Relaxed structures: NaF

A uniaxial stress strained NaF along [111]. Positive strain is tensile. The atoms and the rest of the lattice relaxed, so that the only stress is the imposed one.

NaF (Fm-3m), relaxed in r2SCAN+D3(BJ) (GPAW):
{"group": "Fm-3m", "cell": {"a": 4.578}, "sites": [["F", "4b", 0, 0, 0.5], ["Na", "4a", 0, 0, 0]]}

NaF (Fm-3m), -1% uniaxial strain along [111], relaxed in PBEsol (Quantum ESPRESSO):
{"group": "R-3m", "cell": {"a": 3.294, "c": 7.966}, "sites": [["F", "3b", 0, 0, 0.5], ["Na", "3a", 0, 0, 0]]}

NaF (Fm-3m), -1% uniaxial strain along [111], relaxed in PBE (ABINIT):
{"group": "R-3m", "cell": {"a": 3.332, "c": 8.059}, "sites": [["F", "3b", 0, 0, 0.5], ["Na", "3a", 0, 0, 0]]}

NaF (Fm-3m), -1% uniaxial strain along [111], relaxed in r2SCAN+D3(BJ) (GPAW):
{"group": "R-3m", "cell": {"a": 3.246, "c": 7.85}, "sites": [["F", "3b", 0, 0, 0.5], ["Na", "3a", 0, 0, 0]]}

NaF (Fm-3m), -1% uniaxial strain along [111], relaxed in PBE+D3 (CP2K):
{"group": "R-3m", "cell": {"a": 3.283, "c": 7.94}, "sites": [["F", "3b", 0, 0, 0.5], ["Na", "3a", 0, 0, 0]]}

NaF (Fm-3m), +1% uniaxial strain along [111], relaxed in PBEsol (Quantum ESPRESSO):
{"group": "R-3m", "cell": {"a": 3.276, "c": 8.127}, "sites": [["F", "3b", 0, 0, 0.5], ["Na", "3a", 0, 0, 0]]}

NaF (Fm-3m), +1% uniaxial strain along [111], relaxed in PBE (ABINIT):
{"group": "R-3m", "cell": {"a": 3.315, "c": 8.222}, "sites": [["F", "3b", 0, 0, 0.5], ["Na", "3a", 0, 0, 0]]}

NaF (Fm-3m), +1% uniaxial strain along [111], relaxed in r2SCAN+D3(BJ) (GPAW):
{"group": "R-3m", "cell": {"a": 3.228, "c": 8.009}, "sites": [["F", "3b", 0, 0, 0.5], ["Na", "3a", 0, 0, 0]]}

NaF (Fm-3m), +1% uniaxial strain along [111], relaxed in PBE+D3 (CP2K):
{"group": "R-3m", "cell": {"a": 3.266, "c": 8.1}, "sites": [["F", "3b", 0, 0, 0.5], ["Na", "3a", 0, 0, 0]]}

NaF (Fm-3m), +2% uniaxial strain along [111], relaxed in PBEsol (Quantum ESPRESSO):
{"group": "R-3m", "cell": {"a": 3.268, "c": 8.207}, "sites": [["F", "3b", 0, 0, 0.5], ["Na", "3a", 0, 0, 0]]}

NaF (Fm-3m), +2% uniaxial strain along [111], relaxed in PBE (ABINIT):
{"group": "R-3m", "cell": {"a": 3.307, "c": 8.303}, "sites": [["F", "3b", 0, 0, 0.5], ["Na", "3a", 0, 0, 0]]}

NaF (Fm-3m), +2% uniaxial strain along [111], relaxed in r2SCAN+D3(BJ) (GPAW):
{"group": "R-3m", "cell": {"a": 3.219, "c": 8.088}, "sites": [["F", "3b", 0, 0, 0.5], ["Na", "3a", 0, 0, 0]]}

NaF (Fm-3m), +2% uniaxial strain along [111], relaxed in PBE+D3 (CP2K):
{"group": "R-3m", "cell": {"a": 3.258, "c": 8.18}, "sites": [["F", "3b", 0, 0, 0.5], ["Na", "3a", 0, 0, 0]]}

NaF (Fm-3m), +2% uniaxial strain along [111], other dimensions held, relaxed in PBEsol (Quantum ESPRESSO):
{"group": "R-3m", "cell": {"a": 3.285, "c": 8.207}, "sites": [["F", "3b", 0, 0, 0.5], ["Na", "3a", 0, 0, 0]]}

NaF (Fm-3m), +2% uniaxial strain along [111], other dimensions held, relaxed in PBE (ABINIT):
{"group": "R-3m", "cell": {"a": 3.323, "c": 8.303}, "sites": [["F", "3b", 0, 0, 0.5], ["Na", "3a", 0, 0, 0]]}

NaF (Fm-3m), +2% uniaxial strain along [111], other dimensions held, relaxed in r2SCAN+D3(BJ) (GPAW):
{"group": "R-3m", "cell": {"a": 3.237, "c": 8.088}, "sites": [["F", "3b", 0, 0, 0.5], ["Na", "3a", 0, 0, 0]]}

NaF (Fm-3m), +2% uniaxial strain along [111], other dimensions held, relaxed in PBE+D3 (CP2K):
{"group": "R-3m", "cell": {"a": 3.274, "c": 8.18}, "sites": [["F", "3b", 0, 0, 0.5], ["Na", "3a", 0, 0, 0]]}
